Sn3C6Si (R3m)

This crystal was built from Sn3Ge6Si (R3m; itself made from Ge by substitution) by replacing Ge by C.

Method
The geometry is from PBEsol (VASP, 520 eV cutoff) under symmetry constraints. Values from the machine-learned potential PET-OMAD-S follow a separate relaxation.

Computing times, on virtual CPUs of a shared server
Method | k-points | One run
PBEsol (VASP) | 10×10×10 | 2.6 min on 4 CPUs
rSCAN (VASP) | 10×10×10 | 6.7 min on 4 CPUs
PET-OMAD-S | n/a | under 1 s on 1 CPU
One run is the wall time to compute the 10-atom cell from scratch, at fixed geometry with those k-points, plus any analysis of its bands, orbitals and charges, which differs between methods.

An atom moved by 1.3 Å as the cell relaxed, so its bonds may not be those that it was built with. The cell's proportions changed by 30% as it relaxed. A machine-learned potential finds that this structure, once disturbed, distorts and gains at least 478 meV per atom. The density of states is a broadened average over interpolated bands, and can be 20% or more from the value at the Fermi level itself. The formation energy's elemental references include diamond-cubic C.

Structure
{"space_group": "R3m (No. 160, hexagonal axes)", "abc_angstrom": [3.063, 3.063, 48.832], "angles": [90, 90, 120], "sites": [["Si", "3a", 0, 0, 0.2189], ["C", "3a", 0, 0, 0.6617], ["C", "3a", 0, 0, 0.1796], ["C", "3a", 0, 0, 0.8349], ["C", "3a", 0, 0, 0.8049], ["C", "3a", 0, 0, 0.4049], ["C", "3a", 0, 0, 0.062], ["Sn", "3a", 0, 0, 0.0161], ["Sn", "3a", 0, 0, 0.6168], ["Sn", "3a", 0, 0, 0.4502]]}

Properties
Formation energy (eV/atom): PBEsol gives 1.371, PET-OMAD-S gives 1.359
Volume per atom (Å³): PBEsol gives 13.23, PET-OMAD-S gives 13.06
Density of states at E_F (states/eV per atom): PBEsol gives 0.19

It has no band gap in PBEsol.

Stability
At 0 K, PET-OMAD-S finds it unstable against strain. In PBEsol it is unstable against its elements.